Relaxed structures: LaCu2Ge2

Films of LaCu2Ge2 with (100) faces were cut to different thicknesses. Each has the bulk's composition, and bare surfaces. Indices refer to the conventional cell of the ordered crystal (I4/mmm). The in-plane lattice was held at the bulk's, and all atoms relaxed.

LaCu2Ge2 (I4/mmm), relaxed in PBE (GPAW):
{"group": "I4/mmm", "cell": {"a": 4.245, "c": 10.272}, "sites": [["Cu", "4d", 0, 0.5, 0.25], ["Ge", "4e", 0, 0, 0.3754], ["La", "2a", 0, 0, 0]]}

The (100) surface of LaCu2Ge2 (I4/mmm), 4.2 Å film, relaxed in PBE (GPAW):
10
Lattice="4.2448 0 0 0 10.2723 0 0 0 15.1198" pbc="T T F"
Ge 2.122 1.346 6.383
Ge 2.122 8.927 6.383
Cu 0 2.541 6.636
Cu 0 7.731 6.636
La 2.122 5.136 6.757
La 0 0 8.363
Cu 2.122 2.595 8.484
Cu 2.122 7.677 8.484
Ge 0 3.791 8.737
Ge 0 6.482 8.737

The (100) surface of LaCu2Ge2 (I4/mmm), 6.4 Å film, relaxed in PBE (GPAW):
15
Lattice="4.2448 0 0 0 10.2723 0 0 0 17.2396" pbc="T T F"
Ge 2.122 1.288 6.331
Ge 2.122 8.984 6.331
Cu 0 2.445 6.624
La 2.122 5.136 6.614
Cu 0 7.827 6.624
La 0 0 8.62
Cu 2.122 2.493 8.62
Ge 0 3.845 8.62
Ge 0 6.427 8.62
Cu 2.122 7.78 8.62
Cu 0 2.445 10.615
La 2.122 5.136 10.626
Cu 0 7.827 10.615
Ge 2.122 1.288 10.909
Ge 2.122 8.984 10.909

The (100) surface of LaCu2Ge2 (I4/mmm), 8.5 Å film, relaxed in PBE (GPAW):
20
Lattice="4.2448 0 0 0 10.2723 0 0 0 19.3594" pbc="T T F"
Ge 2.122 1.309 6.334
Ge 2.122 8.964 6.334
Cu 0 2.455 6.626
La 2.122 5.136 6.596
Cu 0 7.817 6.626
La 0 0 8.605
Cu 2.122 2.535 8.576
Ge 0 3.848 8.609
Ge 0 6.425 8.609
Cu 2.122 7.738 8.576
Ge 2.122 1.289 10.751
Cu 0 2.602 10.783
La 2.122 5.136 10.755
Cu 0 7.671 10.783
Ge 2.122 8.984 10.751
Cu 2.122 2.681 12.733
Cu 2.122 7.592 12.733
La 0 0 12.764
Ge 0 3.827 13.026
Ge 0 6.445 13.026
